Relaxed structures: Mg9InGa2

The amount of Ge in Mg9InGa2 was varied, by putting it in place of one Ga atom in cells of 48 and 24 atoms. In each cell the atoms and the lattice relaxed.

Mg9InGa2 (P4/mmm), relaxed in HSE03 (doubtful: the k-mesh, or the interpolation on it, may be too coarse):
{"group": "P4/mmm", "cell": {"a": 4.39, "c": 13.243}, "sites": [["Ga", "2h", 0.5, 0.5, 0.3363], ["In", "1c", 0.5, 0.5, 0], ["Mg", "1a", 0, 0, 0], ["Mg", "2e", 0, 0.5, 0.5], ["Mg", "2g", 0, 0, 0.3372], ["Mg", "4i", 0, 0.5, 0.1744]]}

Ge substituting for Ga in Mg9InGa2 (P4/mmm), 12.5% Ge, relaxed in r2SCAN (doubtful: the k-mesh, or the interpolation on it, may be too coarse):
{"group": "I4mm", "cell": {"a": 8.764, "c": 25.972}, "sites": [["Ga", "2a", 0, 0, 0.0816], ["Ga", "2a", 0, 0, 0.5815], ["Ga", "2a", 0, 0, 0.9184], ["Ga", "4b", 0, 0.5, 0.0818], ["Ga", "4b", 0, 0.5, 0.4183], ["Ge", "2a", 0, 0, 0.4182], ["In", "2a", 0, 0, 0.2502], ["In", "2a", 0, 0, 0.7502], ["In", "4b", 0, 0.5, 0.2498], ["Mg", "8c", 0.2479, 0.2479, 0.9187], ["Mg", "8c", 0.2487, 0.2487, 0.5812], ["Mg", "8c", 0.2495, 0.2495, 0.2501], ["Mg", "8d", 0, 0.2497, 0.6628], ["Mg", "8d", 0, 0.2497, 0.4994], ["Mg", "8d", 0, 0.2498, 0.338], ["Mg", "8d", 0, 0.2498, 0.1621], ["Mg", "8d", 0, 0.2501, 0.8371], ["Mg", "8d", 0, 0.2502, 0.0005]]}

Ge substituting for Ga in Mg9InGa2 (P4/mmm), 12.5% Ge, relaxed in PBEsol (doubtful: the k-mesh, or the interpolation on it, may be too coarse):
{"group": "I4mm", "cell": {"a": 8.754, "c": 25.974}, "sites": [["Ga", "2a", 0, 0, 0.0815], ["Ga", "2a", 0, 0, 0.5817], ["Ga", "2a", 0, 0, 0.9183], ["Ga", "4b", 0, 0.5, 0.0819], ["Ga", "4b", 0, 0.5, 0.4183], ["Ge", "2a", 0, 0, 0.4182], ["In", "2a", 0, 0, 0.2501], ["In", "2a", 0, 0, 0.7502], ["In", "4b", 0, 0.5, 0.2498], ["Mg", "8c", 0.2489, 0.2489, 0.9186], ["Mg", "8c", 0.2493, 0.2493, 0.5814], ["Mg", "8c", 0.2498, 0.2498, 0.2501], ["Mg", "8d", 0, 0.2496, 0.4996], ["Mg", "8d", 0, 0.2497, 0.663], ["Mg", "8d", 0, 0.2497, 0.3375], ["Mg", "8d", 0, 0.2497, 0.1625], ["Mg", "8d", 0, 0.2502, 0.8371], ["Mg", "8d", 0, 0.2502, 0.0003]]}

Ge substituting for Ga in Mg9InGa2 (P4/mmm), 12.5% Ge, relaxed in HSE06 (doubtful: the k-mesh, or the interpolation on it, may be too coarse):
{"group": "I4mm", "cell": {"a": 8.814, "c": 26.138}, "sites": [["Ga", "2a", 0, 0, 0.0817], ["Ga", "2a", 0, 0, 0.5816], ["Ga", "2a", 0, 0, 0.9183], ["Ga", "4b", 0, 0.5, 0.0819], ["Ga", "4b", 0, 0.5, 0.4182], ["Ge", "2a", 0, 0, 0.4181], ["In", "2a", 0, 0, 0.2502], ["In", "2a", 0, 0, 0.7503], ["In", "4b", 0, 0.5, 0.2498], ["Mg", "8c", 0.2482, 0.2482, 0.9186], ["Mg", "8c", 0.2489, 0.2489, 0.5813], ["Mg", "8c", 0.2496, 0.2496, 0.2501], ["Mg", "8d", 0, 0.2493, 0.4993], ["Mg", "8d", 0, 0.2494, 0.3379], ["Mg", "8d", 0, 0.2496, 0.6631], ["Mg", "8d", 0, 0.2497, 0.1623], ["Mg", "8d", 0, 0.2501, 0.0005], ["Mg", "8d", 0, 0.2502, 0.837]]}

Ge substituting for Ga in Mg9InGa2 (P4/mmm), 12.5% Ge, relaxed in HSE03 (doubtful: the k-mesh, or the interpolation on it, may be too coarse):
{"group": "I4mm", "cell": {"a": 8.822, "c": 26.167}, "sites": [["Ga", "2a", 0, 0, 0.0817], ["Ga", "2a", 0, 0, 0.5817], ["Ga", "2a", 0, 0, 0.9183], ["Ga", "4b", 0, 0.5, 0.0819], ["Ga", "4b", 0, 0.5, 0.4182], ["Ge", "2a", 0, 0, 0.4181], ["In", "2a", 0, 0, 0.2501], ["In", "2a", 0, 0, 0.7503], ["In", "4b", 0, 0.5, 0.2498], ["Mg", "8c", 0.2483, 0.2483, 0.9186], ["Mg", "8c", 0.249, 0.249, 0.5813], ["Mg", "8c", 0.2496, 0.2496, 0.2501], ["Mg", "8d", 0, 0.2493, 0.4993], ["Mg", "8d", 0, 0.2494, 0.3379], ["Mg", "8d", 0, 0.2496, 0.6631], ["Mg", "8d", 0, 0.2497, 0.1623], ["Mg", "8d", 0, 0.2501, 0.0005], ["Mg", "8d", 0, 0.2502, 0.837]]}

Ge substituting for Ga in Mg9InGa2 (P4/mmm), 25% Ge, relaxed in r2SCAN (doubtful: the k-mesh, or the interpolation on it, may be too coarse):
{"group": "I4mm", "cell": {"a": 6.198, "c": 25.9}, "sites": [["Ga", "2a", 0, 0, 0.3312], ["Ga", "2a", 0, 0, 0.6683], ["Ga", "2a", 0, 0, 0.8322], ["Ge", "2a", 0, 0, 0.1682], ["In", "2a", 0, 0, 0.0004], ["In", "2a", 0, 0, 0.4996], ["Mg", "4b", 0, 0.5, 0.1688], ["Mg", "4b", 0, 0.5, 0.3312], ["Mg", "4b", 0, 0.5, 0.5], ["Mg", "8c", 0.2498, 0.2498, 0.5877], ["Mg", "8c", 0.2499, 0.2499, 0.75], ["Mg", "8c", 0.2499, 0.2499, 0.9123]]}

Ge substituting for Ga in Mg9InGa2 (P4/mmm), 25% Ge, relaxed in PBEsol (doubtful: the k-mesh, or the interpolation on it, may be too coarse):
{"group": "I4mm", "cell": {"a": 6.192, "c": 25.884}, "sites": [["Ga", "2a", 0, 0, 0.3312], ["Ga", "2a", 0, 0, 0.6683], ["Ga", "2a", 0, 0, 0.8322], ["Ge", "2a", 0, 0, 0.1682], ["In", "2a", 0, 0, 0.0005], ["In", "2a", 0, 0, 0.4995], ["Mg", "4b", 0, 0.5, 0.0001], ["Mg", "4b", 0, 0.5, 0.1686], ["Mg", "4b", 0, 0.5, 0.3313], ["Mg", "8c", 0.2498, 0.2498, 0.5877], ["Mg", "8c", 0.2499, 0.2499, 0.2498], ["Mg", "8c", 0.25, 0.25, 0.9125]]}

Ge substituting for Ga in Mg9InGa2 (P4/mmm), 25% Ge, relaxed in HSE06 (doubtful: the k-mesh, or the interpolation on it, may be too coarse):
{"group": "I4mm", "cell": {"a": 6.23, "c": 26.055}, "sites": [["Ga", "2a", 0, 0, 0.3311], ["Ga", "2a", 0, 0, 0.6682], ["Ga", "2a", 0, 0, 0.8323], ["Ge", "2a", 0, 0, 0.1682], ["In", "2a", 0, 0, 0.0006], ["In", "2a", 0, 0, 0.4995], ["Mg", "4b", 0, 0.5, 0], ["Mg", "4b", 0, 0.5, 0.1687], ["Mg", "4b", 0, 0.5, 0.3313], ["Mg", "8c", 0.2498, 0.2498, 0.2497], ["Mg", "8c", 0.2499, 0.2499, 0.9125], ["Mg", "8c", 0.25, 0.25, 0.0879]]}

Ge substituting for Ga in Mg9InGa2 (P4/mmm), 25% Ge, relaxed in HSE03 (doubtful: the k-mesh, or the interpolation on it, may be too coarse):
{"group": "I4mm", "cell": {"a": 6.236, "c": 26.08}, "sites": [["Ga", "2a", 0, 0, 0.3311], ["Ga", "2a", 0, 0, 0.6682], ["Ga", "2a", 0, 0, 0.8323], ["Ge", "2a", 0, 0, 0.1682], ["In", "2a", 0, 0, 0.0006], ["In", "2a", 0, 0, 0.4996], ["Mg", "4b", 0, 0.5, 0], ["Mg", "4b", 0, 0.5, 0.1687], ["Mg", "4b", 0, 0.5, 0.3312], ["Mg", "8c", 0.2498, 0.2498, 0.2497], ["Mg", "8c", 0.2499, 0.2499, 0.9125], ["Mg", "8c", 0.2499, 0.2499, 0.0879]]}
